Relaxed structures: SnSi6CGe6

In SnSi6CGe6, one Ge atom in 18 (site 6 of 6) was replaced by P, As or Bi. All runs used one cell of 42 atoms, in which the atoms and the lattice relaxed.

SnSi6CGe6 (Cm), relaxed in HSE06:
{"group": "Cm", "cell": {"a": 16.72, "b": 3.849, "c": 9.473, "beta": 112.02}, "sites": [["C", "2a", 0.071, 0.5, 0.4615], ["Ge", "2a", 0.155, 0, 0.2092], ["Ge", "2a", 0.2036, 0.5, 0.8843], ["Ge", "2a", 0.2765, 0, 0.6141], ["Ge", "2a", 0.3681, 0.5, 0.3277], ["Ge", "2a", 0.427, 0, 0.0526], ["Ge", "2a", 0.4957, 0.5, 0.7075], ["Si", "2a", 0.0673, 0.5, 0.6628], ["Si", "2a", 0.1269, 0, 0.442], ["Si", "2a", 0.2207, 0.5, 0.1505], ["Si", "2a", 0.2837, 0, 0.8703], ["Si", "2a", 0.3448, 0.5, 0.5608], ["Si", "2a", 0.4524, 0, 0.3191], ["Sn", "2a", 0.0074, 0, 0.9877]]}

SnSi6CGe6 (Cm), relaxed in HISS:
{"group": "Cm", "cell": {"a": 16.642, "b": 3.829, "c": 9.42, "beta": 112.02}, "sites": [["C", "2a", 0.0706, 0.5, 0.4617], ["Ge", "2a", 0.1544, 0, 0.2073], ["Ge", "2a", 0.2041, 0.5, 0.8845], ["Ge", "2a", 0.277, 0, 0.614], ["Ge", "2a", 0.3678, 0.5, 0.3278], ["Ge", "2a", 0.4269, 0, 0.0519], ["Ge", "2a", 0.4961, 0.5, 0.7092], ["Si", "2a", 0.0674, 0.5, 0.664], ["Si", "2a", 0.1277, 0, 0.4412], ["Si", "2a", 0.2206, 0.5, 0.1505], ["Si", "2a", 0.2837, 0, 0.8698], ["Si", "2a", 0.3456, 0.5, 0.5616], ["Si", "2a", 0.4517, 0, 0.3183], ["Sn", "2a", 0.0065, 0, 0.9881]]}

P substituting for Ge (site 6 of 6) in SnSi6CGe6 (Cm), 1 in 18, relaxed in r2SCAN:
42
Lattice="-3.5072 0 8.745 -8.298 -5.8111 0.0128 8.298 -5.8111 -0.0128" pbc="T T T"
Sn -0.142 -7.748 0.092
Sn 8.114 -5.811 0.087
Sn -0.142 -3.874 0.092
Ge 4.484 -7.748 0.983
Ge -3.788 -5.811 1.039
Ge 4.484 -3.874 0.983
Si 3.093 -5.811 1.104
Si -5.168 -7.742 1.159
Si -5.168 -3.88 1.159
Ge -0.964 -7.737 2.557
Ge -9.276 -5.811 2.574
Ge -0.964 -3.885 2.557
Si -2.314 -9.684 2.934
Si -2.314 -1.938 2.934
Si -2.295 -5.811 2.986
Ge -5.939 -7.746 3.413
Ge 2.332 -5.811 3.376
Ge -5.939 -3.876 3.413
Si 1.025 -7.751 3.845
Si -7.268 -5.811 3.843
Si 1.025 -3.871 3.845
C -3.086 -9.64 4.702
C -3.086 -1.982 4.702
C -3.064 -5.811 4.767
Si 4.287 -5.811 4.833
Si -4.009 -7.75 4.878
Si -4.009 -3.872 4.878
Si -1.605 -9.685 5.942
Ge -0.17 -7.765 5.908
Ge -8.485 -5.811 5.883
Ge -0.17 -3.857 5.908
Si -1.605 -1.937 5.942
Si -1.572 -5.811 5.998
Ge -5.339 -7.725 6.894
Ge 2.954 -5.811 6.86
Ge -5.339 -3.897 6.894
Si 1.69 -7.753 7.418
Si -6.65 -5.811 7.438
Si 1.69 -3.869 7.418
Ge -2.105 -9.695 8.281
P -2.117 -5.811 8.288
Ge -2.105 -1.927 8.281

P substituting for Ge (site 6 of 6) in SnSi6CGe6 (Cm), 1 in 18, relaxed in PBEsol:
42
Lattice="-3.4937 0 8.7247 -8.2654 -5.7977 0.0131 8.2654 -5.7977 -0.0131" pbc="T T T"
Sn -0.164 -7.732 0.098
Sn 8.048 -5.798 0.089
Sn -0.164 -3.864 0.098
Ge 4.479 -7.727 0.981
Ge -3.753 -5.798 1.046
Ge 4.479 -3.868 0.981
Si -5.142 -7.723 1.142
Si 3.076 -5.798 1.082
Si -5.142 -3.872 1.142
Ge -0.956 -7.723 2.577
Ge -9.23 -5.798 2.592
Ge -0.956 -3.873 2.577
Si -2.309 -9.667 2.94
Si -2.309 -1.928 2.94
Si -2.287 -5.798 3.001
Ge -5.895 -7.729 3.401
Ge 2.339 -5.798 3.361
Ge -5.895 -3.866 3.401
Si -7.213 -5.798 3.85
Si 1.042 -7.734 3.855
Si 1.042 -3.862 3.855
C -3.094 -9.637 4.693
C -3.094 -1.959 4.693
C -3.07 -5.798 4.765
Si 4.299 -5.798 4.804
Si -3.964 -7.73 4.856
Si -3.964 -3.866 4.856
Si -1.616 -9.669 5.917
Ge -0.185 -7.75 5.902
Ge -8.459 -5.798 5.875
Ge -0.185 -3.846 5.902
Si -1.616 -1.927 5.917
Si -1.583 -5.798 5.985
Ge -5.322 -7.707 6.849
Ge 2.933 -5.798 6.805
Ge -5.322 -3.889 6.849
Si 1.685 -7.736 7.399
Si -6.623 -5.798 7.426
Si 1.685 -3.859 7.399
Ge -2.108 -9.678 8.254
P -2.126 -5.798 8.263
Ge -2.108 -1.917 8.254

P substituting for Ge (site 6 of 6) in SnSi6CGe6 (Cm), 1 in 18, relaxed in HSE06:
42
Lattice="-3.5073 0 8.7403 -8.296 -5.8075 0.0137 8.296 -5.8075 -0.0137" pbc="T T T"
Sn -0.146 -7.74 0.094
Sn 8.102 -5.807 0.088
Sn -0.146 -3.875 0.094
Ge 4.485 -7.743 0.982
Ge -3.782 -5.807 1.042
Ge 4.485 -3.872 0.982
Si 3.088 -5.807 1.094
Si -5.166 -7.737 1.153
Si -5.166 -3.878 1.153
Ge -0.961 -7.733 2.562
Ge -9.272 -5.807 2.581
Ge -0.961 -3.882 2.562
Si -2.316 -9.679 2.939
Si -2.316 -1.936 2.939
Si -2.295 -5.807 2.994
Ge -5.931 -7.741 3.41
Ge 2.338 -5.807 3.372
Ge -5.931 -3.874 3.41
Si 1.031 -7.746 3.849
Si -7.259 -5.807 3.847
Si 1.031 -3.869 3.849
C -3.09 -9.639 4.699
C -3.09 -1.976 4.699
C -3.067 -5.807 4.768
Si 4.298 -5.807 4.823
Si -3.998 -7.743 4.872
Si -3.998 -3.872 4.872
Si -1.613 -9.68 5.933
Ge -0.176 -7.762 5.906
Ge -8.487 -5.807 5.881
Ge -0.176 -3.853 5.906
Si -1.613 -1.935 5.933
Si -1.579 -5.807 5.995
Ge 2.954 -5.807 6.846
Ge -5.336 -7.719 6.885
Ge -5.336 -3.896 6.885
Si 1.69 -7.749 7.412
Si -6.65 -5.807 7.435
Si 1.69 -3.866 7.412
Ge -2.114 -9.69 8.275
P -2.126 -5.807 8.283
Ge -2.114 -1.925 8.275

As substituting for Ge (site 6 of 6) in SnSi6CGe6 (Cm), 1 in 18, relaxed in r2SCAN:
42
Lattice="-3.5085 0 8.7685 -8.3096 -5.8208 0.0094 8.3096 -5.8208 -0.0094" pbc="T T T"
Sn -0.188 -7.814 0.104
Sn 8.138 -5.821 0.092
Sn -0.188 -3.828 0.104
Ge 4.509 -7.77 0.995
Ge -3.797 -5.821 1.026
Ge 4.509 -3.872 0.995
Si -5.172 -7.757 1.16
Si 3.15 -5.821 1.162
Si -5.172 -3.884 1.16
Ge -0.97 -7.754 2.577
Ge -9.276 -5.821 2.574
Ge -0.97 -3.887 2.577
Si -2.307 -9.708 2.954
Si -2.307 -5.821 2.973
Si -2.307 -1.934 2.954
Ge -5.943 -7.759 3.416
Ge 2.346 -5.821 3.41
Ge -5.943 -3.883 3.416
Si 1.033 -7.767 3.849
Si 1.033 -3.875 3.849
Si -7.272 -5.821 3.852
C -3.088 -9.692 4.72
C -3.088 -1.95 4.72
C -3.077 -5.821 4.751
Si -4.013 -7.772 4.887
Si 4.294 -5.821 4.868
Si -4.013 -3.87 4.887
Ge -0.171 -7.779 5.906
Ge -8.487 -5.821 5.898
Si -1.568 -5.821 5.947
Ge -0.171 -3.862 5.906
Si -1.603 -9.707 5.961
Si -1.603 -1.934 5.961
Ge -5.355 -7.748 6.903
Ge 2.963 -5.821 6.897
Ge -5.355 -3.893 6.903
Si 1.682 -7.76 7.434
Si 1.682 -3.881 7.434
Si -6.651 -5.821 7.45
Ge -2.1 -9.712 8.304
As -2.129 -5.821 8.318
Ge -2.1 -1.93 8.304

As substituting for Ge (site 6 of 6) in SnSi6CGe6 (Cm), 1 in 18, relaxed in PBEsol:
42
Lattice="-3.495 0 8.7482 -8.2774 -5.8061 0.0095 8.2774 -5.8061 -0.0095" pbc="T T T"
Sn -0.217 -7.799 0.111
Sn 8.073 -5.806 0.098
Sn -0.217 -3.814 0.111
Ge 4.508 -7.749 0.994
Ge -3.763 -5.806 1.029
Ge 4.508 -3.863 0.994
Si -5.148 -7.737 1.144
Si 3.137 -5.806 1.143
Si -5.148 -3.875 1.144
Ge -0.961 -7.737 2.599
Ge -9.232 -5.806 2.595
Ge -0.961 -3.875 2.599
Si -2.303 -9.685 2.962
Si -2.301 -5.806 2.986
Si -2.303 -1.927 2.962
Ge -5.898 -7.739 3.406
Ge 2.355 -5.806 3.397
Ge -5.898 -3.873 3.406
Si 1.052 -7.748 3.858
Si -7.218 -5.806 3.86
Si 1.052 -3.864 3.858
C -3.097 -9.676 4.712
C -3.086 -5.806 4.747
C -3.097 -1.936 4.712
Si 4.307 -5.806 4.841
Si -3.965 -7.749 4.864
Si -3.965 -3.863 4.864
Si -1.615 -9.686 5.935
Ge -0.185 -7.762 5.899
Ge -8.463 -5.806 5.89
Si -1.578 -5.806 5.929
Ge -0.185 -3.851 5.899
Si -1.615 -1.926 5.935
Ge 2.946 -5.806 6.846
Ge -5.338 -7.728 6.855
Ge -5.338 -3.884 6.855
Si 1.675 -7.742 7.415
Si -6.625 -5.806 7.436
Si 1.675 -3.87 7.415
Ge -2.102 -9.691 8.276
As -2.138 -5.806 8.293
Ge -2.102 -1.921 8.276

As substituting for Ge (site 6 of 6) in SnSi6CGe6 (Cm), 1 in 18, relaxed in HSE06:
42
Lattice="-3.5085 0 8.7639 -8.3076 -5.8168 0.0102 8.3076 -5.8168 -0.0102" pbc="T T T"
Sn -0.194 -7.806 0.107
Sn 8.126 -5.817 0.094
Sn -0.194 -3.828 0.107
Ge 4.511 -7.764 0.994
Ge -3.792 -5.817 1.028
Ge 4.511 -3.869 0.994
Si -5.171 -7.752 1.154
Si 3.146 -5.817 1.152
Si -5.171 -3.882 1.154
Ge -0.968 -7.75 2.584
Ge -9.271 -5.817 2.582
Ge -0.968 -3.884 2.584
Si -2.309 -9.702 2.959
Si -2.308 -5.817 2.981
Si -2.309 -1.932 2.959
Ge -5.934 -7.753 3.414
Ge 2.352 -5.817 3.405
Ge -5.934 -3.88 3.414
Si 1.04 -7.761 3.852
Si -7.263 -5.817 3.856
Si 1.04 -3.872 3.852
C -3.092 -9.688 4.718
C -3.092 -1.946 4.718
C -3.081 -5.817 4.752
Si -4.002 -7.765 4.881
Si 4.303 -5.817 4.859
Si -4.002 -3.868 4.881
Ge -0.176 -7.775 5.904
Ge -8.489 -5.817 5.896
Si -1.575 -5.817 5.943
Ge -0.176 -3.858 5.904
Si -1.611 -9.702 5.953
Si -1.611 -1.932 5.953
Ge -5.352 -7.742 6.894
Ge 2.963 -5.817 6.885
Ge -5.352 -3.891 6.894
Si 1.681 -7.756 7.428
Si -6.65 -5.817 7.447
Si 1.681 -3.878 7.428
Ge -2.109 -9.706 8.298
As -2.138 -5.817 8.312
Ge -2.109 -1.928 8.298

Bi substituting for Ge (site 6 of 6) in SnSi6CGe6 (Cm), 1 in 18, relaxed in r2SCAN:
42
Lattice="-3.5114 0 8.8288 -8.3432 -5.8476 -0.0012 8.3432 -5.8476 0.0012" pbc="T T T"
Sn -0.329 -8.003 0.14
Sn 8.205 -5.848 0.11
Sn -0.329 -3.692 0.14
Ge 4.58 -7.83 1.028
Ge -3.823 -5.848 0.988
Ge 4.58 -3.865 1.028
Si -5.187 -7.801 1.161
Si -5.187 -3.895 1.161
Si 3.306 -5.848 1.31
Ge -0.983 -7.801 2.635
Ge -9.286 -5.848 2.576
Ge -0.983 -3.894 2.635
Si -2.338 -5.848 2.936
Si -2.293 -9.766 3.009
Si -2.293 -1.929 3.009
Ge -5.955 -7.791 3.426
Ge -5.955 -3.904 3.426
Ge 2.393 -5.848 3.499
Si 1.064 -7.806 3.858
Si -7.29 -5.848 3.873
Si 1.064 -3.889 3.858
C -3.118 -5.848 4.705
C -3.088 -9.813 4.77
C -3.088 -1.882 4.77
Si -4.021 -7.813 4.906
Si -4.021 -3.882 4.906
Si 4.324 -5.848 4.96
Si -1.562 -5.848 5.819
Ge -0.171 -7.813 5.9
Ge -8.496 -5.848 5.934
Ge -0.171 -3.882 5.9
Si -1.598 -9.762 6.007
Si -1.598 -1.933 6.007
Ge -5.398 -7.808 6.922
Ge -5.398 -3.887 6.922
Ge 2.996 -5.848 6.993
Si 1.664 -7.78 7.475
Si -6.658 -5.848 7.482
Si 1.664 -3.915 7.475
Ge -2.086 -9.754 8.361
Bi -2.16 -5.848 8.4
Ge -2.086 -1.941 8.361

Bi substituting for Ge (site 6 of 6) in SnSi6CGe6 (Cm), 1 in 18, relaxed in PBEsol:
42
Lattice="-3.4976 0 8.8072 -8.3124 -5.8223 -0.002 8.3124 -5.8223 0.002" pbc="T T T"
Sn 8.146 -5.822 0.117
Sn -0.389 -7.995 0.155
Sn -0.389 -3.649 0.155
Ge 4.589 -7.797 1.026
Ge -3.786 -5.822 0.984
Ge 4.589 -3.847 1.026
Si -5.16 -7.768 1.15
Si -5.16 -3.877 1.15
Si 3.292 -5.822 1.285
Ge -9.236 -5.822 2.595
Ge -0.975 -7.768 2.67
Ge -0.975 -3.877 2.67
Si -2.337 -5.822 2.948
Si -2.287 -9.729 3.021
Si -2.287 -1.915 3.021
Ge -5.905 -7.757 3.42
Ge -5.905 -3.887 3.42
Ge 2.404 -5.822 3.486
Si 1.086 -7.774 3.868
Si -7.233 -5.822 3.882
Si 1.086 -3.871 3.868
C -3.137 -5.822 4.697
C -3.101 -9.779 4.763
C -3.101 -1.865 4.763
Si -3.959 -7.784 4.877
Si 4.334 -5.822 4.936
Si -3.959 -3.861 4.877
Si -1.581 -5.822 5.794
Ge -0.187 -7.778 5.891
Ge -8.47 -5.822 5.926
Ge -0.187 -3.866 5.891
Si -1.609 -9.722 5.976
Si -1.609 -1.922 5.976
Ge -5.379 -7.778 6.858
Ge 2.979 -5.822 6.946
Ge -5.379 -3.867 6.858
Si 1.654 -7.749 7.454
Si -6.624 -5.822 7.461
Si 1.654 -3.896 7.454
Ge -2.074 -9.7 8.329
Ge -2.074 -1.944 8.329
Bi -2.188 -5.822 8.376

Bi substituting for Ge (site 6 of 6) in SnSi6CGe6 (Cm), 1 in 18, relaxed in HSE06:
42
Lattice="-3.5102 0 8.8223 -8.3385 -5.8439 -0.0005 8.3385 -5.8439 0.0005" pbc="T T T"
Sn -0.329 -7.989 0.141
Sn 8.194 -5.844 0.115
Sn -0.329 -3.699 0.141
Ge 4.581 -7.827 1.027
Ge -3.819 -5.844 0.989
Ge 4.581 -3.861 1.027
Si -5.185 -7.796 1.154
Si -5.185 -3.892 1.154
Si 3.302 -5.844 1.295
Ge -0.979 -7.793 2.638
Ge -9.282 -5.844 2.585
Ge -0.979 -3.895 2.638
Si -2.339 -5.844 2.942
Si -2.293 -9.755 3.013
Si -2.293 -1.933 3.013
Ge -5.945 -7.786 3.42
Ge -5.945 -3.902 3.42
Ge 2.397 -5.844 3.49
Si 1.07 -7.801 3.86
Si -7.28 -5.844 3.877
Si 1.07 -3.886 3.86
C -3.115 -5.844 4.706
C -3.092 -9.786 4.767
C -3.092 -1.901 4.767
Si -4.012 -7.811 4.899
Si -4.012 -3.877 4.899
Si 4.327 -5.844 4.951
Si -1.563 -5.844 5.817
Ge -0.172 -7.81 5.898
Ge -8.503 -5.844 5.929
Ge -0.172 -3.878 5.898
Si -1.606 -9.751 6
Si -1.606 -1.936 6
Ge -5.393 -7.801 6.913
Ge -5.393 -3.886 6.913
Ge 2.996 -5.844 6.983
Si 1.666 -7.776 7.47
Si -6.658 -5.844 7.474
Si 1.666 -3.912 7.47
Ge -2.098 -9.747 8.356
Bi -2.163 -5.844 8.39
Ge -2.098 -1.941 8.356

Bi substituting for Ge (site 6 of 6) in SnSi6CGe6 (Cm), 1 in 18, relaxed in HISS:
42
Lattice="-3.4925 0 8.7771 -8.2994 -5.8143 -0.0017 8.2994 -5.8143 0.0017" pbc="T T T"
Sn -0.313 -7.937 0.136
Sn 8.165 -5.814 0.114
Sn -0.313 -3.692 0.136
Ge 4.552 -7.787 1.021
Ge -3.807 -5.814 0.981
Ge 4.552 -3.842 1.021
Si -5.164 -7.756 1.151
Si -5.164 -3.873 1.151
Si 3.285 -5.814 1.297
Ge -0.973 -7.753 2.61
Ge -9.241 -5.814 2.56
Ge -0.973 -3.875 2.61
Si -2.324 -5.814 2.917
Si -2.28 -9.702 2.988
Si -2.28 -1.926 2.988
Ge -5.925 -7.746 3.403
Ge -5.925 -3.883 3.403
Ge 2.38 -5.814 3.476
Si 1.057 -7.762 3.835
Si 1.057 -3.867 3.835
Si -7.255 -5.814 3.85
C -3.071 -9.728 4.74
C -3.092 -5.814 4.68
C -3.071 -1.9 4.74
Si -4.006 -7.771 4.88
Si 4.298 -5.814 4.931
Si -4.006 -3.857 4.88
Si -1.547 -5.814 5.791
Ge -0.165 -7.77 5.867
Ge -8.462 -5.814 5.896
Ge -0.165 -3.859 5.867
Si -1.593 -9.699 5.976
Si -1.593 -1.929 5.976
Ge -5.364 -7.761 6.892
Ge -5.364 -3.867 6.892
Ge 2.988 -5.814 6.961
Si 1.661 -7.736 7.433
Si -6.628 -5.814 7.433
Si 1.661 -3.892 7.433
Ge -2.09 -9.696 8.318
Bi -2.138 -5.814 8.347
Ge -2.09 -1.933 8.318
